Computed properties of Cd4SnS5 (Imm2)

This crystal was derived from Cd4SnTe5 (Imm2; itself made from PbCd4Te5 by substitution) by replacing Te by S.

The geometry is from HSE06 (our DFT code, 420 eV cutoff) under symmetry constraints. Values from r2SCAN (our DFT code), the machine-learned potential MACE-MPA-0+D3(BJ) and r2SCAN+D3(BJ) (our DFT code) follow a separate relaxation.

Computing times, on virtual CPUs of a shared AMD EPYC server
Method | k-points | One run
HSE06 (our DFT code) | 6×6×6 | 2.4 min on 8 CPUs
r2SCAN (our DFT code) | 6×6×6 | 3.4 min on 1 CPU
r2SCAN+D3(BJ) (our DFT code) | 6×6×6 | 99 s on 1 CPU
DD-r2SCANH (VASP) | 3×3×3 | not given
MACE-MPA-0+D3(BJ) | n/a | under 1 s on 1 CPU
One run is the wall time to compute the 10-atom cell from scratch, at fixed geometry with those k-points, plus any analysis of its bands, orbitals and charges, which differs between methods. One run of DD-r2SCANH (VASP) leaves out the run for its permittivity.

The formation energy's elemental references include the S8 molecule.

{"space_group": "Imm2 (No. 44)", "abc_angstrom": [4.177, 21.771, 5.939], "angles": [90, 90, 90], "sites": [["Cd", "4d", 0, 0.3939, 0.0009], ["Cd", "4d", 0, 0.2056, 0.994], ["Sn", "2a", 0, 0, 0.9964], ["S", "4d", 0, 0.1111, 0.7429], ["S", "4d", 0, 0.3003, 0.7414], ["S", "2b", 0.5, 0, 0.2952]]}

Cd has 4 S at 2.54 to 2.61 Å; Sn has 4 S at 2.74 to 2.85 Å.

At 0 K, PBEsol in our DFT code finds it unstable against strain.

Band gap (eV): HSE06 gives 1.97, r2SCAN gives 1.57, r2SCAN+D3(BJ) gives 1.58
Formation energy (eV/atom): HSE06 gives −0.630, r2SCAN gives −0.671, MACE-MPA-0+D3(BJ) gives −0.578, r2SCAN+D3(BJ) gives −0.697
Volume per atom (Å³): HSE06 gives 27.01, r2SCAN gives 26.85, MACE-MPA-0+D3(BJ) gives 26.86, r2SCAN+D3(BJ) gives 26.46
Harmonic-mean hole mass (m_e): r2SCAN gives 2.86
Highest TO phonon at Γ (cm⁻¹): MACE-MPA-0+D3(BJ) gives 279

In HSE06 the gap is indirect.